Relaxed structures: NbRh

In NbRh, every Rh atom was replaced by Li, Ag or Ir. Each began in the structure of NbRh, and the atoms and the lattice relaxed within its symmetry.

NbLi (Pmma), unstable to distortion according to a learned potential, relaxed in r2SCAN (VASP):
{"group": "Pmma", "cell": {"a": 4.745, "b": 2.675, "c": 5.548}, "sites": [["Li", "2f", 0.25, 0.5, 0.3788], ["Nb", "2e", 0.25, 0, 0.908]]}

NbLi (Pmma), unstable to distortion according to a learned potential, relaxed in PBEsol (VASP):
{"group": "Pmma", "cell": {"a": 4.695, "b": 2.664, "c": 5.462}, "sites": [["Li", "2f", 0.25, 0.5, 0.3784], ["Nb", "2e", 0.25, 0, 0.906]]}

NbAg (Pmma), held on the lattice of NbRh, relaxed in r2SCAN (VASP):
{"group": "Pmma", "cell": {"a": 4.583, "b": 2.813, "c": 4.887}, "sites": [["Ag", "2f", 0.25, 0.5, 0.3447], ["Nb", "2e", 0.25, 0, 0.8405]]}

NbAg (Pmma), held on the lattice of NbRh, relaxed in PBEsol (VASP):
{"group": "Pmma", "cell": {"a": 4.525, "b": 2.801, "c": 4.858}, "sites": [["Ag", "2f", 0.25, 0.5, 0.344], ["Nb", "2e", 0.25, 0, 0.8397]]}
